Trigonal SrCoV3O8 from first principles

The starting structure is that of CaCo4O8 (R-3m), with the Co on one of its sites replaced by V, and Ca replaced by Sr.

VASP relaxed the atoms and the lattice in PBE+U, with PBE PAW potentials (O, V_pv, Co, Sr_sv), a 520 eV cutoff, Gaussian smearing of 0.05 eV, U = 3.25 eV on V d, U = 3.32 eV on Co d and 5×5×5 k-points along the computed cell's own vectors. r2SCAN was run once at that geometry, with no U, from the same starting spins. The spins are collinear and spin–orbit coupling is left out, so no moment has an orbital part. An atom's moment is the part within a sphere round it, so the atoms' moments needn't add up to the cell's. In a test, such moments on V to Ni lay typically 0.2 to 0.4 μB from measured ordered moments. In a test, a search of spin orders like the one below ended with antiparallel spins for three in four known antiferromagnets, and with parallel ones for seven in eight ferromagnets.

Computing times, on virtual CPUs of a shared Intel Xeon server
Method | k-points | Work | Runs | Total CPU time
PBE+U (VASP) | 5×5×5 | 1 cell of 26 atoms, relaxed | 37 | 54 h
r2SCAN (VASP) | 5×5×5 | 1 cell of 26 atoms, fixed geometry | 1 | 1.8 h
A total includes any relaxation, mostly from another method's geometry, and further runs for band edges, spin states, other properties or references, whose cells and meshes can differ.

A machine-learned potential finds that the relaxed structure, once disturbed, distorts and gains about 5 meV per atom or more. The PBE+U formation energy is against the pure elements, each relaxed by the same method but with no U on V or Co. It includes the fitted corrections of Wang et al. (2021) that the Materials Project uses: −0.687 eV for each O, −1.700 eV for each V and −1.638 eV for each Co. In a test on known compounds, such values lay typically 0.05 eV per atom from measured enthalpies, and over 0.18 in one case of ten. It doesn't show whether the crystal is stable against other compounds.

The crystal is trigonal (R-3m). Its 26-atom cell in JSON:
{"lattice_angstrom": [[2.9654, -5.1363, 0.0], [-2.9654, -5.1363, 0.0], [-2.9654, 1.7121, -12.2022]], "species": ["O", "O", "O", "O", "O", "O", "O", "O", "O", "O", "O", "O", "O", "O", "O", "O", "V", "V", "V", "V", "V", "V", "Co", "Co", "Sr", "Sr"], "fractional": [[0.7639, 0.8858, 0.4136], [0.7006, 0.1497, 0.0864], [0.2361, 0.6142, 0.0864], [0.2361, 0.1497, 0.0864], [0.2774, 0.3613, 0.916], [0.7226, 0.1387, 0.584], [0.7639, 0.3503, 0.4136], [0.2994, 0.3503, 0.4136], [0.7639, 0.3858, 0.9136], [0.7006, 0.6497, 0.5864], [0.2361, 0.1142, 0.5864], [0.2361, 0.6497, 0.5864], [0.2774, 0.8613, 0.416], [0.7226, 0.6387, 0.084], [0.7639, 0.8503, 0.9136], [0.2994, 0.8503, 0.9136], [0.5, 0.5, 0.5], [0.5, 0.0, 0.5], [0.0, 0.0, 0.5], [0.5, 0.0, 0.0], [0.5, 0.5, 0.0], [0.0, 0.5, 0.0], [0.0, 0.0, 0.0], [0.0, 0.5, 0.5], [0.5, 0.25, 0.25], [0.5, 0.75, 0.75]]}

Spin moments in μB, in the same order of atoms:
PBE+U: 0.01 −0.01 −0.01 −0.01 0.01 −0.01 0.01 0.01 −0.01 0.01 0.01 0.01 −0.01 0.01 −0.01 −0.01 1.03 1.03 1.03 −1.03 −1.03 −1.03 −2.69 2.69 0.00 0.00
r2SCAN: 0.02 −0.02 −0.02 −0.02 0.01 −0.01 0.02 0.02 −0.02 0.02 0.02 0.02 −0.01 0.01 −0.02 −0.02 1.02 1.02 1.02 −1.02 −1.02 −1.02 −2.63 2.63 0.00 0.00

Net spin moment of the 26-atom cell: PBE+U gives 0.00 μB, r2SCAN gives 0.00 μB
Formation energy: PBE+U gives −2.424 eV/atom
Volume: PBE+U gives 14.30 Å³ per atom

In PBE+U the state given has antiparallel spins that cancel, and a gap at the computed k-points. Its spins started with sizes of 3 μB on V and 4 μB on Co. The cell was doubled to hold this order. The crystal was first relaxed from a start with parallel spins, and two other patterns of signs were then tried at that geometry. The lower lay 19 meV per atom of Co or V below the first state, so it was relaxed in its turn and is the one given. The first had parallel spins, with a net moment of 12.00 μB for this cell. An order that wasn't tried may lie lower. The same was done from low starting moments on Co, which ended 55 meV per atom higher, with up to 0.2 μB on Co. The relaxation kept the symmetry of the atoms and their starting spins. Any distortions of under 0.02 Å were then averaged out.